Crystal record: Y2PdGa (P4/mmm)

This crystal was derived from Y2CuGa (P4/mmm) by replacing Cu by Pd.

The geometry is from r2SCAN (our DFT code, 500 eV cutoff) under symmetry constraints. Values from PBEsol (our DFT code) follow a separate relaxation.

Computing times, on virtual CPUs of a shared AMD EPYC server
Method | k-points | One run
r2SCAN (our DFT code) | 12×12×6 | 42 s on 1 CPU
PBEsol (our DFT code) | 12×12×6 | 30 s on 1 CPU
v2-sregTM (VASP) | 12×12×6 | not given
MS2 (GPAW) | 12×12×6 | not given
HSE06 (our DFT code) | 10×10×5 | 43 s on 4 CPUs
HISS (our DFT code) | 10×10×5 | 40 s on 4 CPUs
One run is the wall time to compute the 4-atom cell from scratch, at fixed geometry with those k-points, plus any analysis of its bands, orbitals and charges, which differs between methods.

The plasma energy is the unscreened one, from the bands' slopes on the Fermi surface, which was sampled on a fine grid of its own, and not on the k-mesh. It is not the plasmon's energy, which is shifted by transitions between bands. Among metals that have been measured, Drude fits to optical data mostly come within 10% of such values for simple and noble metals. They are up to about 40% lower for transition metals and their compounds, and lower still for strongly correlated ones. The mean over directions is a root mean square. The product ρλ of resistivity and mean free path follows from the Fermi surface alone, which was sampled on a fine grid of its own, and not on the k-mesh. It assumes one mean free path λ for all electrons, and gives neither ρ nor λ by itself. The smaller it is, the less resistivity a thin film's or wire's surfaces add. As a guide to real films it is rough: among metals that have been measured, fits to resistivity against thickness match it for some, and are larger for most, at times tenfold. The mean over directions is a harmonic one.

The crystal is tetragonal (P4/mmm). Its primitive cell in extended XYZ format, in Å:
4
Lattice="3.5362 0 0 0 3.5362 0 0 0 7.0852" pbc="T T T"
Pd 1.768 1.768 0
Ga 1.768 1.768 3.543
Y 0 0 1.718
Y 0 0 5.367

Property | r2SCAN | PBEsol
Formation energy (eV/atom) | −0.792 | −0.752
Volume per atom (Å³) | 22.15 | 21.38
Drude plasma energy (mean over directions), in eV | 3.87 | 3.74
Resistivity times mean free path, ρλ (mean over directions), in 10⁻¹⁶ Ω m² | 17.2 | 18.1

It has no band gap in r2SCAN. It has none in HSE06 or HISS either.

At 0 K, PBEsol finds an imaginary vibration in a supercell of 128 atoms, which may only come from too few k-points, though PBEsol in the program GPAW finds no imaginary vibration at the zone centre.